Tetragonal Zn2BVAs4 from first principles

The starting structure is that of BeGeAs2 (I-42d), with Ge replaced by equal parts of B and V and Be replaced by Zn in one ordered arrangement.

How was it computed?
We optimised the atoms and lattice with plane-wave PBEsol in GPAW, keeping the symmetry. For comparison we relaxed it with the machine-learned potential PET-OMAD-S.

Computing times, on virtual CPUs of a shared server
Method | k-points | One run
PBEsol (GPAW) | 7×7×7 | 8.1 min on 2 CPUs
PET-OMAD-S | n/a | under 1 s on 1 CPU
One run is the wall time to compute the 8-atom cell from scratch, at fixed geometry with those k-points, plus any analysis of its bands, orbitals and charges, which differs between methods.

Where are the atoms?
The crystal is tetragonal (I-4). Its primitive cell in POSCAR format:
Zn2BVAs4
1.0
-2.6741 2.6741 5.4337
2.6741 -2.6741 5.4337
2.6741 2.6741 -5.4337
B V Zn As
1 1 2 4
Direct
0.25 0.75 0.5
0.5 0.5 0
0.75 0.25 0.5
0 0 0
0.9071 0.4256 0.0619
0.5744 0.6363 0.4815
0.3637 0.8452 0.9381
0.1548 0.0929 0.5185

V has 4 As at 2.35 Å; Zn has 4 As at 2.46 Å; B has 4 As at 2.07 Å.

What does the calculation predict?
Property | Method and value
Formation energy (eV/atom) | PBEsol gives 0.092, PET-OMAD-S gives 0.093
Volume per atom (Å³) | PBEsol gives 19.43, PET-OMAD-S gives 19.47
Highest TO phonon at Γ (cm⁻¹) | PBEsol gives 565, PET-OMAD-S gives 569

It has no band gap in PBEsol.

What is known of its stability?
At 0 K, PBEsol finds almost no stiffness against one strain. In PBEsol it is unstable against its elements.